Relaxed structures: Si5C

In Si5C, every Si atom was replaced by Ge or Sn. Each began in the structure of Si5C, and the atoms and the lattice relaxed within its symmetry.

Si5C (P-6m2), relaxed in r2SCAN+SOC:
{"group": "P-6m2", "cell": {"a": 3.576, "c": 18.089}, "sites": [["C", "2i", "2/3", "1/3", 0.2767], ["Si", "2h", "1/3", "2/3", 0.1156], ["Si", "2h", "1/3", "2/3", 0.2458], ["Si", "2h", "1/3", "2/3", 0.4356], ["Si", "2i", "2/3", "1/3", 0.0648], ["Si", "2i", "2/3", "1/3", 0.3832]]}

Si5C (P-6m2), relaxed in HISS:
{"group": "P-6m2", "cell": {"a": 3.554, "c": 18.007}, "sites": [["C", "2i", "2/3", "1/3", 0.2768], ["Si", "2h", "1/3", "2/3", 0.1157], ["Si", "2h", "1/3", "2/3", 0.246], ["Si", "2h", "1/3", "2/3", 0.4354], ["Si", "2i", "2/3", "1/3", 0.0649], ["Si", "2i", "2/3", "1/3", 0.3833]]}

Ge5C (P-6m2), relaxed in r2SCAN:
{"group": "P-6m2", "cell": {"a": 3.759, "c": 18.755}, "sites": [["C", "2i", "2/3", "1/3", 0.277], ["Ge", "2h", "1/3", "2/3", 0.1147], ["Ge", "2h", "1/3", "2/3", 0.2458], ["Ge", "2h", "1/3", "2/3", 0.4356], ["Ge", "2i", "2/3", "1/3", 0.0651], ["Ge", "2i", "2/3", "1/3", 0.3842]]}

Ge5C (P-6m2), relaxed in PBEsol:
{"group": "P-6m2", "cell": {"a": 3.746, "c": 18.778}, "sites": [["C", "2i", "2/3", "1/3", 0.2768], ["Ge", "2h", "1/3", "2/3", 0.1159], ["Ge", "2h", "1/3", "2/3", 0.2471], ["Ge", "2h", "1/3", "2/3", 0.4357], ["Ge", "2i", "2/3", "1/3", 0.0648], ["Ge", "2i", "2/3", "1/3", 0.3836]]}

Ge5C (P-6m2), relaxed in r2SCAN+SOC:
{"group": "P-6m2", "cell": {"a": 3.759, "c": 18.756}, "sites": [["C", "2i", "2/3", "1/3", 0.277], ["Ge", "2h", "1/3", "2/3", 0.1147], ["Ge", "2h", "1/3", "2/3", 0.2459], ["Ge", "2h", "1/3", "2/3", 0.4356], ["Ge", "2i", "2/3", "1/3", 0.0651], ["Ge", "2i", "2/3", "1/3", 0.3842]]}

Ge5C (P-6m2), relaxed in HSE06:
{"group": "P-6m2", "cell": {"a": 3.758, "c": 18.773}, "sites": [["C", "2i", "2/3", "1/3", 0.2768], ["Ge", "2h", "1/3", "2/3", 0.1148], ["Ge", "2h", "1/3", "2/3", 0.2461], ["Ge", "2h", "1/3", "2/3", 0.4355], ["Ge", "2i", "2/3", "1/3", 0.0652], ["Ge", "2i", "2/3", "1/3", 0.3837]]}

Ge5C (P-6m2), relaxed in HISS:
{"group": "P-6m2", "cell": {"a": 3.727, "c": 18.64}, "sites": [["C", "2i", "2/3", "1/3", 0.2772], ["Ge", "2h", "1/3", "2/3", 0.1146], ["Ge", "2h", "1/3", "2/3", 0.2456], ["Ge", "2h", "1/3", "2/3", 0.4355], ["Ge", "2i", "2/3", "1/3", 0.0651], ["Ge", "2i", "2/3", "1/3", 0.3842]]}

Sn5C (P-6m2), relaxed in r2SCAN:
{"group": "P-6m2", "cell": {"a": 4.268, "c": 21.726}, "sites": [["C", "2i", "2/3", "1/3", 0.277], ["Sn", "2h", "1/3", "2/3", 0.1203], ["Sn", "2h", "1/3", "2/3", 0.2521], ["Sn", "2h", "1/3", "2/3", 0.4359], ["Sn", "2i", "2/3", "1/3", 0.0646], ["Sn", "2i", "2/3", "1/3", 0.3786]]}

Sn5C (P-6m2), relaxed in PBEsol:
{"group": "P-6m2", "cell": {"a": 4.217, "c": 21.775}, "sites": [["C", "2i", "2/3", "1/3", 0.2761], ["Sn", "2h", "1/3", "2/3", 0.1223], ["Sn", "2h", "1/3", "2/3", 0.2535], ["Sn", "2h", "1/3", "2/3", 0.4362], ["Sn", "2i", "2/3", "1/3", 0.0642], ["Sn", "2i", "2/3", "1/3", 0.3767]]}

Sn5C (P-6m2), relaxed in r2SCAN+SOC:
{"group": "P-6m2", "cell": {"a": 4.266, "c": 21.717}, "sites": [["C", "2i", "2/3", "1/3", 0.2771], ["Sn", "2h", "1/3", "2/3", 0.1204], ["Sn", "2h", "1/3", "2/3", 0.2523], ["Sn", "2h", "1/3", "2/3", 0.4359], ["Sn", "2i", "2/3", "1/3", 0.0646], ["Sn", "2i", "2/3", "1/3", 0.3788]]}

Sn5C (P-6m2), relaxed in HSE06:
{"group": "P-6m2", "cell": {"a": 4.256, "c": 21.646}, "sites": [["C", "2i", "2/3", "1/3", 0.2773], ["Sn", "2h", "1/3", "2/3", 0.1202], ["Sn", "2h", "1/3", "2/3", 0.2523], ["Sn", "2h", "1/3", "2/3", 0.4358], ["Sn", "2i", "2/3", "1/3", 0.0646], ["Sn", "2i", "2/3", "1/3", 0.3792]]}

Sn5C (P-6m2), relaxed in HISS:
{"group": "P-6m2", "cell": {"a": 4.233, "c": 21.463}, "sites": [["C", "2i", "2/3", "1/3", 0.2776], ["Sn", "2h", "1/3", "2/3", 0.1198], ["Sn", "2h", "1/3", "2/3", 0.2517], ["Sn", "2h", "1/3", "2/3", 0.4358], ["Sn", "2i", "2/3", "1/3", 0.0647], ["Sn", "2i", "2/3", "1/3", 0.3798]]}

Ge5C (P-6m2), held on the lattice of Si5C, relaxed in r2SCAN:
{"group": "P-6m2", "cell": {"a": 3.576, "c": 18.089}, "sites": [["C", "2i", "2/3", "1/3", 0.275], ["Ge", "2h", "1/3", "2/3", 0.1165], ["Ge", "2h", "1/3", "2/3", 0.2459], ["Ge", "2h", "1/3", "2/3", 0.4364], ["Ge", "2i", "2/3", "1/3", 0.064], ["Ge", "2i", "2/3", "1/3", 0.3828]]}

Ge5C (P-6m2), held on the lattice of Si5C, relaxed in PBEsol:
{"group": "P-6m2", "cell": {"a": 3.553, "c": 18.095}, "sites": [["C", "2i", "2/3", "1/3", 0.2745], ["Ge", "2h", "1/3", "2/3", 0.1179], ["Ge", "2h", "1/3", "2/3", 0.2471], ["Ge", "2h", "1/3", "2/3", 0.4367], ["Ge", "2i", "2/3", "1/3", 0.0637], ["Ge", "2i", "2/3", "1/3", 0.382]]}

Ge5C (P-6m2), held on the lattice of Si5C, relaxed in r2SCAN+SOC:
{"group": "P-6m2", "cell": {"a": 3.576, "c": 18.09}, "sites": [["C", "2i", "2/3", "1/3", 0.275], ["Ge", "2h", "1/3", "2/3", 0.1165], ["Ge", "2h", "1/3", "2/3", 0.2459], ["Ge", "2h", "1/3", "2/3", 0.4364], ["Ge", "2i", "2/3", "1/3", 0.064], ["Ge", "2i", "2/3", "1/3", 0.3828]]}

Ge5C (P-6m2), held on the lattice of Si5C, relaxed in HSE06:
{"group": "P-6m2", "cell": {"a": 3.568, "c": 18.066}, "sites": [["C", "2i", "2/3", "1/3", 0.2749], ["Ge", "2h", "1/3", "2/3", 0.1167], ["Ge", "2h", "1/3", "2/3", 0.2461], ["Ge", "2h", "1/3", "2/3", 0.4364], ["Ge", "2i", "2/3", "1/3", 0.064], ["Ge", "2i", "2/3", "1/3", 0.3825]]}

Ge5C (P-6m2), held on the lattice of Si5C, relaxed in HISS:
{"group": "P-6m2", "cell": {"a": 3.555, "c": 18.0}, "sites": [["C", "2i", "2/3", "1/3", 0.2753], ["Ge", "2h", "1/3", "2/3", 0.1161], ["Ge", "2h", "1/3", "2/3", 0.2456], ["Ge", "2h", "1/3", "2/3", 0.4363], ["Ge", "2i", "2/3", "1/3", 0.0641], ["Ge", "2i", "2/3", "1/3", 0.3831]]}
